Relaxed structures: Zr2ZnAl

In Zr2ZnAl, every Zn atom was replaced by Mg or In. Each began in the structure of Zr2ZnAl, and the atoms and the lattice relaxed within its symmetry.

Zr2ZnAl (Cmmm), relaxed in r2SCAN (our DFT code):
{"group": "Cmmm", "cell": {"a": 6.135, "b": 8.047, "c": 3.045}, "sites": [["Al", "2d", 0, 0, 0.5], ["Zn", "2c", 0, 0.5, 0.5], ["Zr", "4e", 0.25, 0.25, 0]]}

Zr2ZnAl (Cmmm), relaxed in MS-PBEl (VASP):
{"group": "Cmmm", "cell": {"a": 6.122, "b": 8.075, "c": 3.047}, "sites": [["Al", "2d", 0, 0, 0.5], ["Zn", "2c", 0, 0.5, 0.5], ["Zr", "4e", 0.25, 0.25, 0]]}

Zr2MgAl (Cmmm), relaxed in r2SCAN (our DFT code):
{"group": "Cmmm", "cell": {"a": 6.258, "b": 8.508, "c": 3.079}, "sites": [["Al", "2d", 0, 0, 0.5], ["Mg", "2c", 0, 0.5, 0.5], ["Zr", "4e", 0.25, 0.25, 0]]}

Zr2MgAl (Cmmm), relaxed in MS-PBEl (VASP):
{"group": "Cmmm", "cell": {"a": 6.248, "b": 8.572, "c": 3.084}, "sites": [["Al", "2d", 0, 0, 0.5], ["Mg", "2c", 0, 0.5, 0.5], ["Zr", "4e", 0.25, 0.25, 0]]}

Zr2InAl (Cmmm), relaxed in MS-PBEl (VASP):
{"group": "Cmmm", "cell": {"a": 6.161, "b": 8.666, "c": 3.099}, "sites": [["Al", "2d", 0, 0, 0.5], ["In", "2c", 0, 0.5, 0.5], ["Zr", "4e", 0.25, 0.25, 0]]}

Zr2MgAl (Cmmm), held on the lattice of Zr2ZnAl, relaxed in PBEsol (our DFT code):
{"group": "Cmmm", "cell": {"a": 6.024, "b": 8.026, "c": 3.023}, "sites": [["Al", "2d", 0, 0, 0.5], ["Mg", "2c", 0, 0.5, 0.5], ["Zr", "4e", 0.25, 0.25, 0]]}

Zr2MgAl (Cmmm), held on the lattice of Zr2ZnAl, relaxed in r2SCAN (our DFT code):
{"group": "Cmmm", "cell": {"a": 6.111, "b": 8.047, "c": 3.057}, "sites": [["Al", "2d", 0, 0, 0.5], ["Mg", "2c", 0, 0.5, 0.5], ["Zr", "4e", 0.25, 0.25, 0]]}

Zr2MgAl (Cmmm), held on the lattice of Zr2ZnAl, relaxed in MS-PBEl (VASP):
{"group": "Cmmm", "cell": {"a": 6.117, "b": 8.075, "c": 3.05}, "sites": [["Al", "2d", 0, 0, 0.5], ["Mg", "2c", 0, 0.5, 0.5], ["Zr", "4e", 0.25, 0.25, 0]]}
